Relaxed structures: Sn3SiGe5C9

In Sn3SiGe5C9, one Sn atom in 6 was replaced by In, Sb or Bi. All runs used one cell of 36 atoms, in which the atoms and the lattice relaxed.

In substituting for Sn in Sn3SiGe5C9 (P31m), 1 in 6, relaxed in PBEsol (GPAW):
36
Lattice="0 5.7538 0.0017 -4.9847 2.8769 0.0008 0 0.0047 16.4328" pbc="T T T"
C 0 0 0.108
C -1.663 2.875 0.112
C -3.321 5.752 0.113
Ge 0 1.924 0.754
Ge -1.652 4.79 0.756
Ge -3.332 7.666 0.757
C 0 1.981 2.74
C -1.601 4.762 2.743
C -3.383 7.638 2.744
Ge -3.322 3.836 3.373
Si 0 3.831 3.371
Ge -1.663 6.713 3.374
C 0 3.814 5.234
C -1.679 0.971 5.312
C -3.306 3.848 5.313
Sn -1.652 2.885 6.161
In 0 5.742 6.203
Sn -3.333 5.762 6.161
C -1.663 2.881 8.344
C -3.322 5.758 8.345
C 0 0.01 8.39
Ge 0 1.923 8.993
Ge -1.645 4.801 8.993
Ge -3.34 7.678 8.994
C 0 1.996 10.99
C -1.608 4.761 10.991
C -3.377 7.638 10.992
Ge -1.66 0.962 11.602
Ge -3.324 3.839 11.602
Si 0 3.84 11.604
C 0 3.841 13.48
C -1.661 0.963 13.557
C -3.324 3.839 13.558
Sn -1.653 2.886 14.364
Sn 0 5.747 14.366
Sn -3.332 5.763 14.365

Sb substituting for Sn in Sn3SiGe5C9 (P31m), 1 in 6, spin-polarized, relaxed in PBEsol (GPAW):
36
Lattice="0 5.7509 0.0448 -4.9852 2.8754 0.0224 0 0.1271 16.4126" pbc="T T T"
C -1.663 2.864 0.139
C -3.323 5.739 0.161
C 0 5.74 0.164
Ge 0 1.911 0.765
Ge -1.656 4.773 0.791
Ge -3.329 7.648 0.813
C 0 1.968 2.763
C -1.607 4.74 2.791
C -3.378 7.615 2.814
Ge -3.334 3.814 3.383
Si 0 3.818 3.37
Ge -1.652 6.69 3.405
C 0 3.835 5.254
C -3.352 3.821 5.359
C -1.633 6.696 5.381
Sn -1.653 2.882 6.192
Sb 0 5.715 6.191
Sn -3.333 5.757 6.214
C 0 0.145 8.332
C -1.66 2.998 8.358
C -3.326 5.873 8.38
Ge -3.322 2.031 8.996
Ge 0 2.064 9.013
Ge -1.663 4.907 9.019
C 0 2.115 10.993
C -1.6 4.886 11.001
C -3.385 7.762 11.023
Ge -1.661 1.083 11.598
Ge -3.324 3.958 11.62
Si 0 3.96 11.622
C -1.662 1.079 13.546
C 0 3.957 13.488
C -3.323 3.954 13.568
Sn -1.651 2.997 14.37
Sn -3.334 5.873 14.392
Sn 0 5.856 14.394

Bi substituting for Sn in Sn3SiGe5C9 (P31m), 1 in 6, spin-polarized, relaxed in PBEsol (GPAW):
36
Lattice="0 5.7768 0.0232 -4.9935 2.8884 0.0116 0 0.0659 16.5215" pbc="T T T"
C -1.666 2.878 0.116
C -3.328 5.767 0.127
C 0 5.766 0.125
Ge 0 1.916 0.742
Ge -1.657 4.798 0.76
Ge -3.337 7.686 0.772
C 0 1.967 2.735
C -1.603 4.764 2.758
C -3.39 7.652 2.77
Si 0 3.818 3.342
Ge -3.329 3.836 3.362
Ge -1.665 6.724 3.374
C 0 3.751 5.203
C -3.3 3.862 5.327
C -1.694 6.75 5.338
Sn -1.654 2.883 6.198
Bi 0 5.712 6.239
Sn -3.339 5.771 6.21
C -1.662 2.971 8.402
C -3.331 5.86 8.414
C 0 0.112 8.581
Ge -3.322 1.998 9.088
Ge 0 2.042 9.1
Ge -1.671 4.887 9.099
C 0 2.086 11.086
C -1.615 4.848 11.087
C -3.379 7.737 11.098
Ge -1.661 1.035 11.693
Ge -3.332 3.923 11.704
Si 0 3.928 11.707
C -1.662 1.03 13.643
C 0 3.923 13.575
C -3.331 3.918 13.654
Sn -1.655 2.958 14.452
Sn -3.338 5.846 14.464
Sn 0 5.829 14.469
